Relaxed structures: V6IrCo

In V6IrCo, every V atom was replaced by Sc or Nb. Each began in the structure of V6IrCo, and the atoms and the lattice relaxed within its symmetry.

V6IrCo (I4/mmm), spin-polarized, relaxed in PBEsol (VASP):
{"group": "I4/mmm", "cell": {"a": 4.143, "c": 11.799}, "sites": [["Co", "2a", 0, 0, 0], ["Ir", "2b", 0, 0, 0.5], ["V", "4e", 0, 0, 0.2493], ["V", "8g", 0, 0.5, 0.1286]]}

Nb6IrCo (I4/mmm), held on the lattice of V6IrCo, relaxed in PBEsol (VASP):
{"group": "I4/mmm", "cell": {"a": 4.143, "c": 11.799}, "sites": [["Co", "2a", 0, 0, 0], ["Ir", "2b", 0, 0, 0.5], ["Nb", "4e", 0, 0, 0.2479], ["Nb", "8g", 0, 0.5, 0.1237]]}
